Magnetic moments of DyMnZn3 (Cmcm)

The starting structure is that of LaZn4 (Cmcm), with La replaced by Dy, and the Zn on one of its sites replaced by Mn.

VASP relaxed the atoms and the lattice in PBE, with PBE PAW potentials (Mn_pv, Zn, Dy_3), a 520 eV cutoff, Gaussian smearing of 0.1 eV and 5×5×5 k-points along the computed cell's own vectors. The spins are collinear and spin–orbit coupling is left out, so no moment has an orbital part. An atom's moment is the part within a sphere round it, so the atoms' moments needn't add up to the cell's. In a test, such moments on V to Ni lay typically 0.2 to 0.4 μB from measured ordered moments. In a test, a search of spin orders like the one below ended with antiparallel spins for three in four known antiferromagnets, and with parallel ones for seven in eight ferromagnets.

Computing times, on virtual CPUs of a shared Intel Xeon server
Method | k-points | Work | Runs | Total CPU time
PBE (VASP) | 5×5×5 | 1 cell of 10 atoms, relaxed | 8 | 2.7 h
A total includes any relaxation, mostly from another method's geometry, and further runs for band edges, spin states, other properties or references, whose cells and meshes can differ.

The 4f electrons of Dy are frozen in the core, as in Dy³⁺, so no computed moment includes theirs. By Hund's rules the free ion has 10 μB, from spin and orbit together, and a crystal's field can lower that. The PBE formation energy is against the pure elements, each relaxed by the same method, and has no fitted corrections. In a test on known compounds, such values lay typically 0.05 eV per atom from measured enthalpies, and over 0.18 in one case of ten. It doesn't show whether the crystal is stable against other compounds.

The crystal is orthorhombic, Cmcm (No. 63), with a = 5.758 Å, b = 11.113 Å, c = 5.762 Å. These and the sites are of the conventional cell, and the computed one has 10 atoms.

Element | Site | Position | Spin moment in PBE, without the 4f electrons of Dy (μB)
Mn | 4c | 0, 0.1415, 3/4 | 3.45
Zn | 8e | 0.2434, 0, 0 | 0.00
Zn | 4c | 0, 0.6375, 1/4 | 0.02
Dy | 4c | 0, 0.2532, 1/4 | −0.10

Net spin moment of the 10-atom cell, without the 4f electrons of Dy: PBE gives 7.01 μB
Formation energy: PBE gives −0.078 eV/atom
Volume: PBE gives 18.44 Å³ per atom

In PBE the state given has parallel spins, and no gap or one of under 0.1 eV. Its spins started with sizes of 4 μB on Mn. The crystal was first relaxed from a start with parallel spins, and two other patterns of signs were then tried at that geometry. The first state is the one given. The nearest other had antiparallel spins that cancel, and lay 28 meV per atom of Mn above it. An order that wasn't tried may lie lower. The relaxation kept the symmetry of the atoms and their starting spins. Any distortions of under 0.02 Å were then averaged out.